Relaxed structures: Hf2SnSe6

Sheets with different numbers of (0001) layers were taken from layered Hf2SnSe6, stacked as in the bulk. Each sheet stands free in vacuum, and its atoms and in-plane lattice relaxed.

Hf2SnSe6 (P-31m), relaxed in HSE06+D3 (VASP):
{"group": "P-31m", "cell": {"a": 6.53, "c": 6.401}, "sites": [["Hf", "2c", "1/3", "2/3", 0], ["Se", "6k", 0, 0.3374, 0.2444], ["Sn", "1a", 0, 0, 0]]}

Hf2SnSe6 (P-31m), relaxed in rVV10 (our DFT code):
{"group": "P-31m", "cell": {"a": 6.694, "c": 6.112}, "sites": [["Hf", "2c", "1/3", "2/3", 0], ["Se", "6k", 0, 0.3436, 0.2608], ["Sn", "1a", 0, 0, 0]]}

Hf2SnSe6 (P-31m), relaxed in r2SCAN+D3(BJ) (our DFT code):
{"group": "P-31m", "cell": {"a": 6.556, "c": 6.27}, "sites": [["Hf", "2c", "1/3", "2/3", 0], ["Se", "6k", 0, 0.3376, 0.2499], ["Sn", "1a", 0, 0, 0]]}

Hf2SnSe6 (P-31m), relaxed in r2SCAN+rVV10+SOC (our DFT code):
{"group": "P-31m", "cell": {"a": 6.555, "c": 6.268}, "sites": [["Hf", "2c", "1/3", "2/3", 0], ["Se", "6k", 0, 0.3378, 0.2504], ["Sn", "1a", 0, 0, 0]]}

A sheet of Hf2SnSe6 (P-31m), 1 layer, relaxed in HSE06+D3 (VASP):
9
Lattice="6.5365 0 0 -3.2683 5.6608 0 0 0 16.1915" pbc="T T F"
Se 2.204 0 6.53
Se -1.102 1.909 6.53
Se 2.166 3.752 6.53
Sn 0 0 8.096
Hf 3.268 1.887 8.096
Hf 0 3.774 8.096
Se 4.332 0 9.662
Se 1.102 1.909 9.662
Se -2.166 3.752 9.662

A sheet of Hf2SnSe6 (P-31m), 1 layer, relaxed in rVV10 (our DFT code):
9
Lattice="6.6563 0 0 -3.3282 5.7646 0 0 0 16.1915" pbc="T T F"
Se 2.267 0 6.495
Se -1.133 1.963 6.495
Se 2.195 3.802 6.495
Sn 0 0 8.096
Hf 3.328 1.922 8.096
Hf 0 3.843 8.096
Se 4.39 0 9.696
Se 1.133 1.963 9.696
Se -2.195 3.802 9.696

A sheet of Hf2SnSe6 (P-31m), 1 layer, relaxed in r2SCAN+D3(BJ) (our DFT code):
9
Lattice="6.565 0 0 -3.2825 5.6855 0 0 0 16.1915" pbc="T T F"
Se 2.214 0 6.529
Se -1.107 1.917 6.529
Se 2.176 3.768 6.529
Sn 0 0 8.096
Hf 3.283 1.895 8.096
Hf 0 3.79 8.096
Se 4.351 0 9.663
Se 1.107 1.917 9.663
Se -2.176 3.768 9.663

A sheet of Hf2SnSe6 (P-31m), 1 layer, relaxed in r2SCAN+rVV10+SOC (our DFT code):
9
Lattice="6.5556 0 0 -3.2778 5.6773 0 0 0 16.1915" pbc="T T F"
Se 2.211 0 6.528
Se -1.106 1.915 6.528
Se 2.172 3.762 6.528
Sn 0 0 8.096
Hf 3.278 1.892 8.096
Hf 0 3.785 8.096
Se 4.344 0 9.663
Se 1.106 1.915 9.663
Se -2.172 3.762 9.663

A sheet of Hf2SnSe6 (P-31m), 2 layers, relaxed in HSE06+D3 (VASP):
18
Lattice="6.5329 0 0 -3.2665 5.6577 0 0 0 22.3037" pbc="T T F"
Se 2.204 0 6.363
Se -1.102 1.909 6.363
Se 2.164 3.749 6.363
Sn 0 0 7.922
Hf 3.266 1.886 7.934
Hf 0 3.772 7.934
Se 4.33 0 9.495
Se 1.101 1.908 9.495
Se -2.165 3.75 9.495
Se 2.203 0 12.809
Se -1.101 1.908 12.809
Se 2.165 3.75 12.809
Sn 0 0 14.381
Hf 3.266 1.886 14.37
Hf 0 3.772 14.37
Se 4.329 0 15.94
Se 1.102 1.909 15.94
Se -2.164 3.749 15.94

A sheet of Hf2SnSe6 (P-31m), 2 layers, relaxed in rVV10 (our DFT code):
18
Lattice="6.658 0 0 -3.329 5.766 0 0 0 22.3037" pbc="T T F"
Se 2.27 0 6.43
Se -1.135 1.966 6.43
Se 2.194 3.8 6.43
Sn 0 0 8.017
Hf 3.329 1.922 8.038
Hf 0 3.844 8.038
Se 4.387 0 9.634
Se 1.136 1.967 9.634
Se -2.193 3.799 9.634
Se 2.271 0 12.669
Se -1.136 1.967 12.669
Se 2.193 3.799 12.669
Sn 0 0 14.287
Hf 3.329 1.922 14.266
Hf 0 3.844 14.266
Se 4.388 0 15.874
Se 1.135 1.966 15.874
Se -2.194 3.8 15.874

A sheet of Hf2SnSe6 (P-31m), 2 layers, relaxed in r2SCAN+D3(BJ) (our DFT code):
18
Lattice="6.5603 0 0 -3.2801 5.6814 0 0 0 22.3037" pbc="T T F"
Se 2.214 0 6.44
Se -1.107 1.917 6.44
Se 2.173 3.764 6.44
Sn 0 0 7.997
Hf 3.28 1.894 8.014
Hf 0 3.788 8.014
Se 4.348 0 9.575
Se 1.106 1.916 9.575
Se -2.174 3.765 9.575
Se 2.213 0 12.728
Se -1.106 1.916 12.728
Se 2.174 3.765 12.728
Sn 0 0 14.306
Hf 3.28 1.894 14.29
Hf 0 3.788 14.29
Se 4.346 0 15.863
Se 1.107 1.917 15.863
Se -2.173 3.764 15.863

A sheet of Hf2SnSe6 (P-31m), 2 layers, relaxed in r2SCAN+rVV10+SOC (our DFT code):
18
Lattice="6.5549 0 0 -3.2774 5.6767 0 0 0 22.3037" pbc="T T F"
Se 2.214 0 6.44
Se -1.107 1.917 6.44
Se 2.171 3.76 6.44
Sn 0 0 7.997
Hf 3.277 1.892 8.015
Hf 0 3.784 8.015
Se 4.343 0 9.578
Se 1.106 1.915 9.578
Se -2.172 3.761 9.578
Se 2.212 0 12.726
Se -1.106 1.915 12.726
Se 2.172 3.761 12.726
Sn 0 0 14.307
Hf 3.277 1.892 14.289
Hf 0 3.784 14.289
Se 4.341 0 15.863
Se 1.107 1.917 15.863
Se -2.171 3.76 15.863

A sheet of Hf2SnSe6 (P-31m), 3 layers, relaxed in HSE06+D3 (VASP):
27
Lattice="6.5317 0 0 -3.2658 5.6566 0 0 0 28.4159" pbc="T T F"
Se 2.204 0 6.2
Se -1.102 1.909 6.2
Se 2.164 3.747 6.2
Sn 0 0 7.758
Hf 3.266 1.886 7.772
Hf 0 3.771 7.772
Se 4.33 0 9.332
Se 1.101 1.907 9.332
Se -2.165 3.75 9.332
Se 2.204 0 12.643
Se -1.102 1.908 12.643
Se 2.164 3.748 12.643
Sn 0 0 14.208
Hf 3.266 1.886 14.208
Hf 0 3.771 14.208
Se 4.328 0 15.773
Se 1.102 1.908 15.773
Se -2.164 3.748 15.773
Se 2.202 0 19.084
Se -1.101 1.907 19.084
Se 2.165 3.75 19.084
Hf 3.266 1.886 20.644
Hf 0 3.771 20.644
Sn 0 0 20.658
Se 4.327 0 22.216
Se 1.102 1.909 22.216
Se -2.164 3.747 22.216

A sheet of Hf2SnSe6 (P-31m), 3 layers, relaxed in rVV10 (our DFT code):
27
Lattice="6.6594 0 0 -3.3297 5.7672 0 0 0 28.4159" pbc="T T F"
Se 2.273 0 6.373
Se -1.136 1.968 6.373
Se 2.193 3.799 6.373
Sn 0 0 7.955
Hf 3.33 1.922 7.984
Hf 0 3.845 7.984
Se 4.39 0 9.577
Se 1.135 1.966 9.577
Se -2.195 3.801 9.577
Se 2.275 0 12.604
Se -1.137 1.97 12.604
Se 2.192 3.797 12.604
Sn 0 0 14.208
Hf 3.33 1.922 14.208
Hf 0 3.845 14.208
Se 4.385 0 15.811
Se 1.137 1.97 15.811
Se -2.192 3.797 15.811
Se 2.27 0 18.839
Se -1.135 1.966 18.839
Se 2.195 3.801 18.839
Hf 3.33 1.922 20.432
Hf 0 3.845 20.432
Sn 0 0 20.461
Se 4.387 0 22.043
Se 1.136 1.968 22.043
Se -2.193 3.799 22.043

A sheet of Hf2SnSe6 (P-31m), 3 layers, relaxed in r2SCAN+D3(BJ) (our DFT code):
27
Lattice="6.5593 0 0 -3.2796 5.6805 0 0 0 28.4159" pbc="T T F"
Se 2.214 0 6.368
Se -1.107 1.918 6.368
Se 2.172 3.763 6.368
Sn 0 0 7.924
Hf 3.28 1.894 7.941
Hf 0 3.787 7.941
Se 4.347 0 9.502
Se 1.106 1.916 9.502
Se -2.173 3.764 9.502
Se 2.214 0 12.642
Se -1.107 1.918 12.642
Se 2.173 3.763 12.642
Sn 0 0 14.208
Hf 3.28 1.894 14.208
Hf 0 3.787 14.208
Se 4.345 0 15.774
Se 1.107 1.918 15.774
Se -2.173 3.763 15.774
Se 2.212 0 18.914
Se -1.106 1.916 18.914
Se 2.173 3.764 18.914
Sn 0 0 20.492
Hf 3.28 1.894 20.475
Hf 0 3.787 20.475
Se 4.345 0 22.048
Se 1.107 1.918 22.048
Se -2.172 3.763 22.048

A sheet of Hf2SnSe6 (P-31m), 3 layers, relaxed in r2SCAN+rVV10+SOC (our DFT code):
27
Lattice="6.5551 0 0 -3.2775 5.6769 0 0 0 28.4159" pbc="T T F"
Se 2.214 0 6.361
Se -1.107 1.917 6.361
Se 2.171 3.76 6.361
Sn 0 0 7.917
Hf 3.278 1.892 7.936
Hf 0 3.785 7.936
Se 4.343 0 9.498
Se 1.106 1.915 9.498
Se -2.172 3.761 9.498
Se 2.215 0 12.639
Se -1.107 1.918 12.639
Se 2.17 3.759 12.639
Sn 0 0 14.208
Hf 3.278 1.892 14.208
Hf 0 3.785 14.208
Se 4.341 0 15.777
Se 1.107 1.918 15.777
Se -2.17 3.759 15.777
Se 2.212 0 18.917
Se -1.106 1.915 18.917
Se 2.172 3.761 18.917
Sn 0 0 20.499
Hf 3.278 1.892 20.48
Hf 0 3.785 20.48
Se 4.341 0 22.055
Se 1.107 1.917 22.055
Se -2.171 3.76 22.055

A sheet of Hf2SnSe6 (P-31m), 4 layers, relaxed in HSE06+D3 (VASP):
36
Lattice="6.5305 0 0 -3.2653 5.6556 0 0 0 34.5281" pbc="T T F"
Se 2.203 0 6.082
Se -1.102 1.908 6.082
Se 2.164 3.747 6.082
Sn 0 0 7.642
Hf 3.265 1.885 7.654
Hf 0 3.77 7.654
Se 4.329 0 9.214
Se 1.101 1.907 9.214
Se -2.164 3.749 9.214
Se 2.203 0 12.503
Se -1.102 1.908 12.503
Se 2.164 3.747 12.503
Sn 0 0 14.067
Hf 3.265 1.885 14.068
Hf 0 3.77 14.068
Se 4.327 0 15.631
Se 1.102 1.908 15.631
Se -2.164 3.748 15.631
Se 2.203 0 18.897
Se -1.102 1.908 18.897
Se 2.164 3.748 18.897
Sn 0 0 20.461
Hf 3.265 1.885 20.46
Hf 0 3.77 20.46
Se 4.327 0 22.025
Se 1.102 1.908 22.025
Se -2.164 3.747 22.025
Se 2.202 0 25.314
Se -1.101 1.907 25.314
Se 2.164 3.749 25.314
Sn 0 0 26.886
Hf 3.265 1.885 26.875
Hf 0 3.77 26.875
Se 4.327 0 28.446
Se 1.102 1.908 28.446
Se -2.164 3.747 28.446

A sheet of Hf2SnSe6 (P-31m), 4 layers, relaxed in rVV10 (our DFT code):
36
Lattice="6.6605 0 0 -3.3302 5.7681 0 0 0 34.5281" pbc="T T F"
Se 2.272 0 6.32
Se -1.136 1.967 6.32
Se 2.194 3.801 6.32
Sn 0 0 7.904
Hf 3.33 1.923 7.928
Hf 0 3.845 7.928
Se 4.389 0 9.523
Se 1.136 1.967 9.523
Se -2.195 3.801 9.523
Se 2.275 0 12.549
Se -1.138 1.97 12.549
Se 2.193 3.798 12.549
Sn 0 0 14.152
Hf 3.33 1.923 14.152
Hf 0 3.845 14.152
Se 4.386 0 15.755
Se 1.137 1.97 15.755
Se -2.193 3.798 15.755
Se 2.275 0 18.773
Se -1.137 1.97 18.773
Se 2.193 3.798 18.773
Sn 0 0 20.376
Hf 3.33 1.923 20.376
Hf 0 3.845 20.376
Se 4.385 0 21.979
Se 1.138 1.97 21.979
Se -2.193 3.798 21.979
Se 2.271 0 25.005
Se -1.136 1.967 25.005
Se 2.195 3.801 25.005
Sn 0 0 26.624
Hf 3.33 1.923 26.6
Hf 0 3.845 26.6
Se 4.389 0 28.208
Se 1.136 1.967 28.208
Se -2.194 3.801 28.208

A sheet of Hf2SnSe6 (P-31m), 4 layers, relaxed in r2SCAN+D3(BJ) (our DFT code):
36
Lattice="6.5586 0 0 -3.2793 5.6799 0 0 0 34.5281" pbc="T T F"
Se 2.213 0 6.293
Se -1.107 1.917 6.293
Se 2.173 3.763 6.293
Sn 0 0 7.85
Hf 3.279 1.893 7.867
Hf 0 3.787 7.867
Se 4.346 0 9.429
Se 1.106 1.916 9.429
Se -2.173 3.764 9.429
Se 2.214 0 12.567
Se -1.107 1.917 12.567
Se 2.172 3.763 12.567
Sn 0 0 14.134
Hf 3.279 1.893 14.133
Hf 0 3.787 14.133
Se 4.344 0 15.7
Se 1.107 1.918 15.7
Se -2.172 3.762 15.7
Se 2.215 0 18.828
Se -1.107 1.918 18.828
Se 2.172 3.762 18.828
Sn 0 0 20.394
Hf 3.279 1.893 20.395
Hf 0 3.787 20.395
Se 4.345 0 21.961
Se 1.107 1.917 21.961
Se -2.172 3.763 21.961
Se 2.213 0 25.1
Se -1.106 1.916 25.1
Se 2.173 3.764 25.1
Sn 0 0 26.678
Hf 3.279 1.893 26.661
Hf 0 3.787 26.661
Se 4.345 0 28.235
Se 1.107 1.917 28.235
Se -2.173 3.763 28.235

A sheet of Hf2SnSe6 (P-31m), 4 layers, relaxed in r2SCAN+rVV10+SOC (our DFT code):
36
Lattice="6.555 0 0 -3.2775 5.6768 0 0 0 34.5281" pbc="T T F"
Se 2.214 0 6.282
Se -1.107 1.917 6.282
Se 2.171 3.76 6.282
Sn 0 0 7.839
Hf 3.277 1.892 7.857
Hf 0 3.785 7.857
Se 4.343 0 9.419
Se 1.106 1.916 9.419
Se -2.171 3.761 9.419
Se 2.215 0 12.559
Se -1.107 1.918 12.559
Se 2.17 3.759 12.559
Sn 0 0 14.128
Hf 3.277 1.892 14.128
Hf 0 3.785 14.128
Se 4.341 0 15.697
Se 1.107 1.918 15.697
Se -2.17 3.759 15.697
Se 2.214 0 18.831
Se -1.107 1.918 18.831
Se 2.17 3.759 18.831
Sn 0 0 20.4
Hf 3.277 1.892 20.4
Hf 0 3.785 20.4
Se 4.34 0 21.969
Se 1.107 1.918 21.969
Se -2.17 3.759 21.969
Se 2.212 0 25.109
Se -1.106 1.916 25.109
Se 2.171 3.761 25.109
Sn 0 0 26.69
Hf 3.277 1.892 26.671
Hf 0 3.785 26.671
Se 4.341 0 28.246
Se 1.107 1.917 28.246
Se -2.171 3.76 28.246
